Relaxed structures: TiPtSe3Te

Sheets with different numbers of (100) layers were taken from layered TiPtSe3Te, stacked as in the bulk. Indices refer to the conventional cell of the ordered crystal (Cm). Each sheet stands free in vacuum, and its atoms and in-plane lattice relaxed.

A sheet of TiPtSe3Te (Cm), 1 layer, relaxed in PBE+D3(BJ):
6
Lattice="3.6214 0 0 0 6.0538 0 0 0 16.3976" pbc="T T F"
Se 0 3.965 6.473
Se 1.811 0.966 6.99
Ti 1.811 3.382 8.086
Pt 0 5.851 8.29
Te 0 2.021 9.787
Se 1.811 5.003 9.896

A sheet of TiPtSe3Te (Cm), 2 layers, relaxed in PBE+D3(BJ):
12
Lattice="3.6164 0 0 0 6.0828 0 0 0 22.3744" pbc="T T F"
Se 0 3.993 6.428
Se 1.808 0.966 6.975
Ti 1.808 3.396 8.039
Pt 0 5.87 8.273
Te 0 2.037 9.719
Se 1.808 4.992 9.869
Se 1.808 0.926 12.517
Se 0 3.997 12.979
Ti 0 0.332 14.109
Pt 1.808 2.83 14.292
Te 1.808 5.048 15.805
Se 0 1.979 15.899

A sheet of TiPtSe3Te (Cm), 4 layers, relaxed in PBE+D3(BJ):
24
Lattice="3.6094 0 0 0 6.0925 0 0 0 34.3278" pbc="T T F"
Se 0 4.043 6.302
Se 1.805 1.009 6.849
Ti 1.805 3.44 7.914
Pt 0 5.921 8.147
Te 0 2.077 9.599
Se 1.805 5.037 9.744
Se 1.805 0.944 12.408
Se 0 4.008 12.902
Ti 0 0.341 14
Pt 1.805 2.831 14.214
Te 1.805 5.074 15.683
Se 0 1.954 15.818
Se 0 3.944 18.503
Se 1.805 0.916 18.996
Ti 1.805 3.342 20.095
Pt 0 5.831 20.309
Te 0 1.981 21.777
Se 1.805 4.955 21.914
Se 1.805 0.856 24.593
Se 0 3.928 25.057
Ti 0 0.254 26.185
Pt 1.805 2.758 26.373
Te 1.805 4.975 27.887
Se 0 1.9 27.979
